Relaxed structures: BaSrCa4P2Sb2

In BaSrCa4P2Sb2, every Sb atom was replaced by As or Bi. Each began in the structure of BaSrCa4P2Sb2, and the atoms and the lattice relaxed within its symmetry.

BaSrCa4P2Sb2 (I4mm), relaxed in MS2 (VASP):
{"group": "I4mm", "cell": {"a": 7.442, "c": 13.137}, "sites": [["Ba", "2a", 0, 0, 0.5006], ["Ca", "8c", 0.2485, 0.2485, 0.7208], ["P", "2a", 0, 0, 0.269], ["P", "2a", 0, 0, 0.783], ["Sb", "4b", 0, 0.5, 0.0726], ["Sr", "2a", 0, 0, 0.007]]}

BaSrCa4P2Sb2 (I4mm), relaxed in PBEsol+D3(BJ) (SIESTA):
{"group": "I4mm", "cell": {"a": 7.372, "c": 12.27}, "sites": [["Ba", "2a", 0, 0, 0.5059], ["Ca", "8c", 0.2488, 0.2488, 0.7259], ["P", "2a", 0, 0, 0.2642], ["P", "2a", 0, 0, 0.7782], ["Sb", "4b", 0, 0.5, 0.063], ["Sr", "2a", 0, 0, 0.0101]]}

BaSrCa4P2As2 (I4mm), relaxed in PBEsol (VASP):
{"group": "I4mm", "cell": {"a": 7.056, "c": 13.761}, "sites": [["As", "4b", 0, 0.5, 0.0856], ["Ba", "2a", 0, 0, 0.4955], ["Ca", "8c", 0.2475, 0.2475, 0.7105], ["P", "2a", 0, 0, 0.2804], ["P", "2a", 0, 0, 0.795], ["Sr", "2a", 0, 0, 0.004]]}

BaSrCa4P2As2 (I4mm), relaxed in r2SCAN (VASP):
{"group": "I4mm", "cell": {"a": 7.106, "c": 14.032}, "sites": [["As", "4b", 0, 0.5, 0.0871], ["Ba", "2a", 0, 0, 0.4945], ["Ca", "8c", 0.2477, 0.2477, 0.7101], ["P", "2a", 0, 0, 0.2813], ["P", "2a", 0, 0, 0.7952], ["Sr", "2a", 0, 0, 0.0024]]}

BaSrCa4P2As2 (I4mm), relaxed in MS2 (VASP):
{"group": "I4mm", "cell": {"a": 7.076, "c": 13.998}, "sites": [["As", "4b", 0, 0.5, 0.0864], ["Ba", "2a", 0, 0, 0.4953], ["Ca", "8c", 0.2482, 0.2482, 0.7104], ["P", "2a", 0, 0, 0.2818], ["P", "2a", 0, 0, 0.7943], ["Sr", "2a", 0, 0, 0.0023]]}

BaSrCa4P2As2 (I4mm), relaxed in PBEsol+D3(BJ) (SIESTA):
{"group": "I4mm", "cell": {"a": 7.007, "c": 13.275}, "sites": [["As", "4b", 0, 0.5, 0.0804], ["Ba", "2a", 0, 0, 0.4977], ["Ca", "8c", 0.2467, 0.2467, 0.7118], ["P", "2a", 0, 0, 0.277], ["P", "2a", 0, 0, 0.7959], ["Sr", "2a", 0, 0, 0.0096]]}

BaSrCa4P2Bi2 (I4mm), relaxed in PBEsol (VASP):
{"group": "I4mm", "cell": {"a": 7.544, "c": 12.432}, "sites": [["Ba", "2a", 0, 0, 0.5051], ["Bi", "4b", 0, 0.5, 0.0614], ["Ca", "8c", 0.2489, 0.2489, 0.7284], ["P", "2a", 0, 0, 0.2624], ["P", "2a", 0, 0, 0.7754], ["Sr", "2a", 0, 0, 0.0088]]}

BaSrCa4P2Bi2 (I4mm), relaxed in r2SCAN (VASP):
{"group": "I4mm", "cell": {"a": 7.583, "c": 12.888}, "sites": [["Ba", "2a", 0, 0, 0.5028], ["Bi", "4b", 0, 0.5, 0.0668], ["Ca", "8c", 0.2486, 0.2486, 0.7247], ["P", "2a", 0, 0, 0.2652], ["P", "2a", 0, 0, 0.7795], ["Sr", "2a", 0, 0, 0.0082]]}

BaSrCa4P2Bi2 (I4mm), relaxed in MS2 (VASP):
{"group": "I4mm", "cell": {"a": 7.574, "c": 12.695}, "sites": [["Ba", "2a", 0, 0, 0.5037], ["Bi", "4b", 0, 0.5, 0.063], ["Ca", "8c", 0.2483, 0.2483, 0.7271], ["P", "2a", 0, 0, 0.2635], ["P", "2a", 0, 0, 0.7776], ["Sr", "2a", 0, 0, 0.0089]]}

BaSrCa4P2Bi2 (I4mm), relaxed in PBEsol+D3(BJ) (SIESTA):
{"group": "I4mm", "cell": {"a": 7.451, "c": 12.03}, "sites": [["Ba", "2a", 0, 0, 0.5075], ["Bi", "4b", 0, 0.5, 0.0525], ["Ca", "8c", 0.2491, 0.2491, 0.7324], ["P", "2a", 0, 0, 0.2614], ["P", "2a", 0, 0, 0.7746], ["Sr", "2a", 0, 0, 0.0102]]}

BaSrCa4P2As2 (I4mm), held on the lattice of BaSrCa4P2Sb2, relaxed in HSE06 (VASP):
{"group": "I4mm", "cell": {"a": 7.459, "c": 13.236}, "sites": [["As", "4b", 0, 0.5, 0.0908], ["Ba", "2a", 0, 0, 0.4977], ["Ca", "8c", 0.2483, 0.2483, 0.7129], ["P", "2a", 0, 0, 0.2686], ["P", "2a", 0, 0, 0.7833], ["Sr", "2a", 0, 0, 0.0051]]}

BaSrCa4P2As2 (I4mm), held on the lattice of BaSrCa4P2Sb2, relaxed in PBEsol (VASP):
{"group": "I4mm", "cell": {"a": 7.446, "c": 12.724}, "sites": [["As", "4b", 0, 0.5, 0.0899], ["Ba", "2a", 0, 0, 0.5006], ["Ca", "8c", 0.2486, 0.2486, 0.7146], ["P", "2a", 0, 0, 0.2648], ["P", "2a", 0, 0, 0.7784], ["Sr", "2a", 0, 0, 0.006]]}

BaSrCa4P2As2 (I4mm), held on the lattice of BaSrCa4P2Sb2, relaxed in r2SCAN (VASP):
{"group": "I4mm", "cell": {"a": 7.471, "c": 13.222}, "sites": [["As", "4b", 0, 0.5, 0.0915], ["Ba", "2a", 0, 0, 0.4978], ["Ca", "8c", 0.2482, 0.2482, 0.7128], ["P", "2a", 0, 0, 0.268], ["P", "2a", 0, 0, 0.783], ["Sr", "2a", 0, 0, 0.0052]]}

BaSrCa4P2As2 (I4mm), held on the lattice of BaSrCa4P2Sb2, relaxed in MS2 (VASP):
{"group": "I4mm", "cell": {"a": 7.442, "c": 13.139}, "sites": [["As", "4b", 0, 0.5, 0.0904], ["Ba", "2a", 0, 0, 0.4981], ["Ca", "8c", 0.248, 0.248, 0.7134], ["P", "2a", 0, 0, 0.2675], ["P", "2a", 0, 0, 0.7825], ["Sr", "2a", 0, 0, 0.0059]]}

BaSrCa4P2As2 (I4mm), held on the lattice of BaSrCa4P2Sb2, relaxed in PBEsol+D3(BJ) (SIESTA):
{"group": "I4mm", "cell": {"a": 7.372, "c": 12.273}, "sites": [["As", "4b", 0, 0.5, 0.0828], ["Ba", "2a", 0, 0, 0.5041], ["Ca", "8c", 0.2488, 0.2488, 0.7172], ["P", "2a", 0, 0, 0.2638], ["P", "2a", 0, 0, 0.7773], ["Sr", "2a", 0, 0, 0.0083]]}
